Computed properties of In4BiSb3S8 (R-3m)

In4BiSb3S8 was modelled from InBiS2 (R-3m) by replacing 75% of the Bi by Sb in an ordered pattern.

How was it computed?
Structure relaxed by r2SCAN in the program VASP. Relaxed separately: PBEsol (GPAW) and the machine-learned potential MACE-MPA-0.

Computing times, on virtual CPUs of a shared Intel Xeon server
Method | k-points | One run
r2SCAN (VASP) | 6×6×6 | not given
PBEsol (GPAW) | 6×6×6 | 7.3 min on 8 CPUs
MACE-MPA-0 | n/a | under 1 s on 1 CPU
One run is the wall time to compute the 16-atom cell from scratch, at fixed geometry with those k-points, plus any analysis of its bands, orbitals and charges, which differs between methods.

A machine-learned potential finds that this structure, once disturbed, distorts and gains at least 57 meV per atom. The formation energy's elemental references include the S8 molecule. The density of states is a broadened average over interpolated bands, and can be 20% or more from the value at the Fermi level itself.

Where are the atoms?
The crystal is trigonal (R-3m). Its primitive cell in extended XYZ format, in Å:
16
Lattice="3.7314 6.4631 0 3.7314 -6.4631 0 -3.7314 2.1544 -8.3397" pbc="T T T"
S 0.002 2.153 -5.647
S 1.866 -1.075 -5.647
S 1.866 5.386 -5.605
S 3.73 2.153 -5.647
S 1.866 -3.232 -2.735
S 0.002 0.001 -2.693
S 3.73 0.001 -2.693
S 1.866 3.229 -2.693
In -1.866 1.077 -4.17
In 0 -2.154 -4.17
In 0 4.309 -4.17
In 1.866 1.077 -4.17
Sb 0 0 0
Sb 1.866 3.232 0
Sb 3.731 0 0
Bi 1.866 -3.232 0

What is known of its stability?
At 0 K, MACE-MPA-0 finds it unstable, with imaginary vibration at the zone centre (down to 115i cm⁻¹).

What does the calculation predict?
Method | Formation energy (eV/atom) | Volume per atom (Å³) | Bulk modulus (GPa) | Density of states within 0.4 eV of E_F (states/eV per atom)
r2SCAN | −0.459 | 25.14 | n/a | 0.16
PBEsol | −0.376 | 24.46 | n/a | 0.17
MACE-MPA-0 | −0.295 | 25.58 | 60 | n/a

It has no band gap in r2SCAN, and the states at the Fermi level are mainly Sb p and Bi p.